Magnetic moments of CrNiP (Pnma)

The starting structure is Materials Project mp-1101790.

Method
VASP relaxed the atoms and the lattice in PBE, with PBE PAW potentials (P, Cr_pv, Ni_pv), a 520 eV cutoff, Gaussian smearing of 0.1 eV and 5×8×4 k-points along the computed cell's own vectors. The spins are collinear and spin–orbit coupling is left out, so no moment has an orbital part. An atom's moment is the part within a sphere round it, so the atoms' moments needn't add up to the cell's. In a test, such moments on V to Ni lay typically 0.2 to 0.4 μB from measured ordered moments. In a test, a search of spin orders like the one below ended with antiparallel spins for three in four known antiferromagnets, and with parallel ones for seven in eight ferromagnets.

Computing times, on virtual CPUs of a shared server
Method | k-points | Work | Runs | Total CPU time
PBE (VASP) | 5×8×4 | 1 cell of 12 atoms, relaxed | 7 | 3.6 h
A total includes any relaxation, mostly from another method's geometry, and further runs for band edges, spin states, other properties or references, whose cells and meshes can differ.

The PBE formation energy is against the pure elements, each relaxed by the same method, and has no fitted corrections. In a test on known compounds, such values lay typically 0.05 eV per atom from measured enthalpies, and over 0.18 in one case of ten. It doesn't show whether the crystal is stable against other compounds.

Results
Net spin moment of the 12-atom cell: PBE gives 10.32 μB
Formation energy: PBE gives −0.524 eV/atom
Volume: PBE gives 11.66 Å³ per atom

In PBE the state given has parallel spins, and no gap or one of under 0.1 eV. Its spins started with sizes of 3 μB on Cr and 1.5 μB on Ni. The crystal was first relaxed from a start with parallel spins, and two other patterns of signs were then tried at that geometry. The first state is the one given. The nearest other had antiparallel spins that cancel, and lay 3 meV per atom of Cr above it. So small a difference leaves the true order open. The relaxation kept the symmetry of the atoms and their starting spins. Any distortions of under 0.02 Å were then averaged out.

Structure
The crystal is orthorhombic, Pnma (No. 62), with a = 5.831 Å, b = 3.524 Å, c = 6.811 Å. These and the sites are of the conventional cell, and the computed one has 12 atoms.

Element | Site | Position | Spin moment in PBE (μB)
P | 4c | 0.2448, 3/4, 0.1272 | −0.08
Cr | 4c | 0.0320, 1/4, 0.3292 | 2.41
Ni | 4c | 0.1402, 1/4, 0.9388 | 0.18

Experiment
The measured lattice constant b is 3.5337 Å at 298 K (Stadnik et al., 2008), while PBE gives 3.524 Å. The measured lattice constant a is 5.7965 Å at 298 K (Stadnik et al., 2008), while PBE gives 5.831 Å. The measured lattice constant c is 6.8123 Å at 298 K (Stadnik et al., 2008), while PBE gives 6.811 Å. The measured saturation moment per atom is 0.272 μB at 4 K (Stadnik et al., 2008; it includes the orbital moment), while PBE gives 0.86 μB.